Relaxed structures: Sr2Ca2AsBiO

Biaxial strain was applied to Sr2Ca2AsBiO in the (110) plane. Positive strain is tensile. Indices refer to the conventional cell of the ordered crystal (I4mm). The atoms and the rest of the lattice relaxed, so that the only stress is the imposed one.

Sr2Ca2AsBiO (I4mm), relaxed in r2SCAN (VASP):
{"group": "I4mm", "cell": {"a": 4.725, "c": 16.85}, "sites": [["As", "2a", 0, 0, 0.4662], ["Bi", "2a", 0, 0, 0.2016], ["Ca", "4b", 0, 0.5, 0.3417], ["O", "2a", 0, 0, 0.8478], ["Sr", "2a", 0, 0, 0.6585], ["Sr", "2a", 0, 0, 0.9992]]}

Sr2Ca2AsBiO (I4mm), relaxed in PBEsol+D3(BJ) (GPAW):
{"group": "I4mm", "cell": {"a": 4.623, "c": 16.399}, "sites": [["As", "2a", 0, 0, 0.467], ["Bi", "2a", 0, 0, 0.2012], ["Ca", "4b", 0, 0.5, 0.3414], ["O", "2a", 0, 0, 0.8457], ["Sr", "2a", 0, 0, 0.0002], ["Sr", "2a", 0, 0, 0.6597]]}

Sr2Ca2AsBiO (I4mm), -3% biaxial strain in the (110) plane, relaxed in r2SCAN (VASP):
{"group": "Fmm2", "cell": {"a": 6.481, "b": 6.76, "c": 16.346}, "sites": [["As", "4a", 0, 0, 0.4671], ["Bi", "4a", 0, 0, 0.2014], ["Ca", "8b", 0.25, 0.25, 0.3413], ["O", "4a", 0, 0, 0.8441], ["Sr", "4a", 0, 0, 0.0004], ["Sr", "4a", 0, 0, 0.661]]}

Sr2Ca2AsBiO (I4mm), -3% biaxial strain in the (110) plane, relaxed in PBEsol (VASP):
{"group": "Fmm2", "cell": {"a": 6.418, "b": 6.696, "c": 16.2}, "sites": [["As", "4a", 0, 0, 0.4672], ["Bi", "4a", 0, 0, 0.2013], ["Ca", "8b", 0.25, 0.25, 0.3413], ["O", "4a", 0, 0, 0.844], ["Sr", "4a", 0, 0, 0.0004], ["Sr", "4a", 0, 0, 0.6611]]}

Sr2Ca2AsBiO (I4mm), -1.5% biaxial strain in the (110) plane, relaxed in r2SCAN (VASP):
{"group": "Fmm2", "cell": {"a": 6.582, "b": 6.719, "c": 16.599}, "sites": [["As", "4a", 0, 0, 0.4667], ["Bi", "4a", 0, 0, 0.2014], ["Ca", "8b", 0.25, 0.25, 0.3415], ["O", "4a", 0, 0, 0.8459], ["Sr", "4a", 0, 0, 0.6598], ["Sr", "4a", 0, 0, 0.9999]]}

Sr2Ca2AsBiO (I4mm), -1.5% biaxial strain in the (110) plane, relaxed in PBEsol (VASP):
{"group": "Fmm2", "cell": {"a": 6.518, "b": 6.655, "c": 16.45}, "sites": [["As", "4a", 0, 0, 0.4668], ["Bi", "4a", 0, 0, 0.2014], ["Ca", "8b", 0.25, 0.25, 0.3415], ["O", "4a", 0, 0, 0.8459], ["Sr", "4a", 0, 0, 0.6598], ["Sr", "4a", 0, 0, 0.9999]]}

Sr2Ca2AsBiO (I4mm), +1.5% biaxial strain in the (110) plane, relaxed in r2SCAN (VASP):
{"group": "Fmm2", "cell": {"a": 6.647, "b": 6.782, "c": 17.104}, "sites": [["As", "4a", 0, 0, 0.5344], ["Bi", "4a", 0, 0, 0.798], ["Ca", "8b", 0.25, 0.25, 0.158], ["O", "4a", 0, 0, 0.1503], ["Sr", "4a", 0, 0, 0.0016], ["Sr", "4a", 0, 0, 0.343]]}

Sr2Ca2AsBiO (I4mm), +1.5% biaxial strain in the (110) plane, relaxed in PBEsol (VASP):
{"group": "Fmm2", "cell": {"a": 6.582, "b": 6.716, "c": 16.951}, "sites": [["As", "4a", 0, 0, 0.5343], ["Bi", "4a", 0, 0, 0.7981], ["Ca", "8b", 0.25, 0.25, 0.1581], ["O", "4a", 0, 0, 0.1502], ["Sr", "4a", 0, 0, 0.0015], ["Sr", "4a", 0, 0, 0.3431]]}

Sr2Ca2AsBiO (I4mm), +3% biaxial strain in the (110) plane, relaxed in r2SCAN (VASP):
{"group": "Fmm2", "cell": {"a": 6.614, "b": 6.882, "c": 17.357}, "sites": [["As", "4a", 0, 0, 0.5349], ["Bi", "4a", 0, 0, 0.7975], ["Ca", "8b", 0.25, 0.25, 0.1577], ["O", "4a", 0, 0, 0.1485], ["Sr", "4a", 0, 0, 0.0025], ["Sr", "4a", 0, 0, 0.3443]]}

Sr2Ca2AsBiO (I4mm), +3% biaxial strain in the (110) plane, relaxed in PBEsol (VASP):
{"group": "Fmm2", "cell": {"a": 6.549, "b": 6.815, "c": 17.202}, "sites": [["As", "4a", 0, 0, 0.5349], ["Bi", "4a", 0, 0, 0.7976], ["Ca", "8b", 0.25, 0.25, 0.1578], ["O", "4a", 0, 0, 0.1484], ["Sr", "4a", 0, 0, 0.0024], ["Sr", "4a", 0, 0, 0.3445]]}

Sr2Ca2AsBiO (I4mm), +3% biaxial strain in the (110) plane, relaxed in PBEsol+D3(BJ) (GPAW):
{"group": "Fmm2", "cell": {"a": 6.471, "b": 6.734, "c": 16.891}, "sites": [["As", "4a", 0, 0, 0.5341], ["Bi", "4a", 0, 0, 0.7981], ["Ca", "8b", 0.25, 0.25, 0.1581], ["O", "4a", 0, 0, 0.1504], ["Sr", "4a", 0, 0, 0.0011], ["Sr", "4a", 0, 0, 0.3433]]}

Sr2Ca2AsBiO (I4mm), +3% biaxial strain in the (110) plane, other dimensions held, relaxed in r2SCAN (VASP):
{"group": "Fmm2", "cell": {"a": 6.682, "b": 6.882, "c": 17.357}, "sites": [["As", "4a", 0, 0, 0.5351], ["Bi", "4a", 0, 0, 0.7976], ["Ca", "8b", 0.25, 0.25, 0.1577], ["O", "4a", 0, 0, 0.1486], ["Sr", "4a", 0, 0, 0.0027], ["Sr", "4a", 0, 0, 0.344]]}

Sr2Ca2AsBiO (I4mm), +3% biaxial strain in the (110) plane, other dimensions held, relaxed in PBEsol (VASP):
{"group": "Fmm2", "cell": {"a": 6.617, "b": 6.815, "c": 17.202}, "sites": [["As", "4a", 0, 0, 0.5351], ["Bi", "4a", 0, 0, 0.7977], ["Ca", "8b", 0.25, 0.25, 0.1577], ["O", "4a", 0, 0, 0.1484], ["Sr", "4a", 0, 0, 0.0026], ["Sr", "4a", 0, 0, 0.3441]]}
